FeCo2S4 (Fd-3m)

FeCo2S4 was built from NiCo2S4 (Fd-3m) by replacing Ni by Fe.

We optimised the atoms and lattice with plane-wave PBEsol in Quantum ESPRESSO, keeping the symmetry. For comparison we relaxed it with the machine-learned potential MACE-MPA-0.

Computing times, on virtual CPUs of a shared server
Method | k-points | One run
PBEsol (Quantum ESPRESSO) | 7×7×7 | 3 min on 8 CPUs
r2SCAN (GPAW) | 7×7×7 | not given
MACE-MPA-0 | n/a | 1.1 s on 1 CPU
One run is the wall time to compute the 14-atom cell from scratch, at fixed geometry with those k-points, plus any analysis of its bands, orbitals and charges, which differs between methods.

The density of states is a broadened average over interpolated bands, and can be 20% or more from the value at the Fermi level itself. The properties listed below are for a state with no moment on Co or Fe. The formation energy's elemental references include the S8 molecule.

{"space_group": "Fd-3m (No. 227, origin choice 1)", "abc_angstrom": [9.144, 9.144, 9.144], "angles": [90, 90, 90], "sites": [["S", "32e", 0.1311, 0.1311, 0.3689], ["Co", "16c", 0.125, 0.125, 0.125], ["Fe", "8b", 0, 0, 0.5]]}

Property | PBEsol | MACE-MPA-0
Formation energy (eV/atom) | −0.542 | −0.430
Volume per atom (Å³) | 13.65 | 14.32
Bulk modulus (GPa) | n/a | 152
Density of states within 0.4 eV of E_F (states/eV per atom) | 0.67 | n/a
Shear modulus (GPa) | n/a | 64
Debye temperature from elasticity (K) | n/a | 492
Highest phonon at Γ (cm⁻¹) | n/a | 370

It has no band gap in PBEsol, and the states at the Fermi level are mainly Fe d and Co d.

At 0 K, local-orbital RPBE in the program SIESTA finds no imaginary vibration at the zone centre.